Crystal record: MgTiSi2O7 (C2)

The starting structure is that of Sc2Si2O7 (C2/m), with Sc replaced by equal parts of Mg and Ti in one ordered arrangement.

Method
VASP relaxed the cell in r2SCAN, with PBE PAW potentials (O, Mg, Si, Ti_sv), a 520 eV cutoff, Gaussian smearing of 0.02 eV. That geometry also served for the hybrid HSE06 (VASP). A copy was also relaxed with PBEsol (VASP) and the machine-learned potential SevenNet-0.

Computing times, on virtual CPUs of a shared Intel Xeon server
Method | k-points | One run
r2SCAN (VASP) | 5×5×5 | 3.6 min on 1 CPU
PBEsol (VASP) | 5×5×5 | 2.1 min on 1 CPU
SCAN+rVV10 (VASP) | 5×5×5 | 3.1 min on 2 CPUs
mBJ (VASP) | 5×5×5 | 17 min on 1 CPU
HSE06 (VASP) | 3×3×3 | 3.6 min on 8 CPUs
sX-LDA (VASP) | 3×3×3 | 6.7 min on 8 CPUs
HSE06+BSE (VASP) | 5×5×6 | 18 min on 16 CPUs
SevenNet-0 | n/a | under 1 s on 1 CPU
One run is the wall time to compute the 11-atom cell from scratch, at fixed geometry with those k-points, plus any analysis of its bands, orbitals and charges, which differs between methods. The time of a method with +BSE in its name includes its semilocal bands and screening, but not the run whose gap it borrows.

Optical values are for the mean permittivity over polarisations, from direct transitions, broadened by 0.1 eV or more, and lack excitons, local fields and phonons. They have a k-mesh of their own (10×10×10), which can leave them a few per cent off. For HSE06 they come from the transitions of r2SCAN, all moved by the difference between the direct gaps, which can jump by a few tenths of an eV where that gap changes its k-point or its bands. The onset of absorption is not the band gap. In tests on known crystals, it was typically 23% too low in PBEsol and 8% too low in r2SCAN, but 9% too high with the hybrid HSE06. In tests on transparent crystals, the index at 589 nm was typically 11% too high in PBEsol and 6% too high in r2SCAN, and 3 or 4% off with the hybrid HSE06.

Properties
Band gap (eV): r2SCAN gives 3.71, HSE06 gives 5.03, PBEsol gives 3.28
Formation energy (eV/atom): r2SCAN gives −3.153, PBEsol gives −2.963, SevenNet-0 gives −2.887
Volume per atom (Å³): r2SCAN gives 10.75, PBEsol gives 10.77, SevenNet-0 gives 11.08
Onset of strong absorption (10 per μm), in eV: r2SCAN gives 3.92, HSE06 gives 5.21, PBEsol gives 3.51
Reflectance at 589 nm (%): r2SCAN gives 10.5, HSE06 gives 8.7, PBEsol gives 12.6
Refractive index at 589 nm: r2SCAN gives 1.96, HSE06 gives 1.83, PBEsol gives 2.10

In r2SCAN the gap is direct; the valence edge is mainly O p; the conduction edge is mainly Ti d. Excitons were added by the Bethe-Salpeter equation (HSE06+BSE, in VASP), on PBEsol bands moved rigidly to the gap of HSE06. In tests, such excitons' binding energies lay up to 35% above those of published calculations. The ions are held still. In a polar crystal their screening weakens the real binding, at times severalfold if it is well under 1 eV. The equation's k-mesh and limited bands can put its refractive index 5% off, or 10% near the absorption edge. HSE06's gap is often 1 to 3 eV too narrow in a wide-gap crystal, and about 1 eV in a thin film, which puts the excitons too low by as much, and an index up to 15% too high. In HSE06+BSE, the lowest direct exciton's binding energy is 1.29 eV, the lowest bright exciton's energy is 3.74 eV, the onset of strong absorption is 4.07 eV and the mean refractive index at 589 nm is 1.98. The binding energy counts from the smallest direct gap, and that exciton is bright.

Stability
At 0 K, SevenNet-0 finds it unstable, with imaginary vibration at the zone centre (down to 83i cm⁻¹).

Structure
The crystal is monoclinic, C2 (No. 5), with a = 6.440 Å, b = 8.128 Å, c = 4.658 Å, β = 104.1°. Its sites are O 4c (0.253, 0.846, 0.189), 4c (0.189, 0.168, 0.233), 2b (0, 0.940, 1/2), 4c (0.104, 0.510, 0.276); Mg 2a (0, 0.701, 0); Si 4c (0.282, 0.494, 0.589); Ti 2a (0, 0.321, 0). Mg has 4 O at 2.03 Å; Ti has 6 O at 1.89 to 2.01 Å; Si has 4 O at 1.62 to 1.64 Å.